Li5SnPbO6 (P312)

Li5SnPbO6 was derived from Ag5Pb2O6 (P-31m) by replacing 50% of the Pb by Sn in an ordered pattern, then replacing Ag by Li.

PBE: plane-wave DFT, gave the structure
MACE-MPA-0: machine-learned potential, relaxed for itself

Computing times, on virtual CPUs of a shared Intel Xeon (Granite Rapids) server
Method | k-points | One run
PBE | 7×7×5 | 68 s on 1 CPU
MACE-MPA-0 | n/a | under 1 s on 1 CPU
One run is the wall time to compute the 13-atom cell from scratch, at fixed geometry with those k-points, plus any analysis of its bands, orbitals and charges, which differs between methods.

A machine-learned potential finds that this structure, once disturbed, distorts and gains at least 75 meV per atom. The density of states is a broadened average over interpolated bands, and can be 20% or more from the value at the Fermi level itself. The orbitals' densities at the program's own Fermi level add up to more than the PBE density of states. Two such values in three are over 10% too low, and some by half.

Method | Formation energy (eV/atom) | Volume per atom (Å³) | Density of states within 0.4 eV of E_F (states/eV per atom)
PBE | −1.567 | 12.20 | 0.19
MACE-MPA-0 | −1.693 | 12.32 | n/a

It has no band gap in PBE, and the states at the Fermi level are mainly O p and Pb s.

At 0 K, MACE-MPA-0 finds it unstable, with imaginary vibration at the zone centre (down to 243i cm⁻¹).

{"space_group": "P312 (No. 149)", "abc_angstrom": [5.701, 5.701, 5.636], "angles": [90, 90, 120], "sites": [["O", "6l", 0.3589, 0.0369, 0.278], ["Li", "2g", 0, 0, 0.2753], ["Li", "3j", 0.5115, 0.0231, 0], ["Sn", "1f", 0.6667, 0.3333, 0.5], ["Pb", "1d", 0.3333, 0.6667, 0.5]]}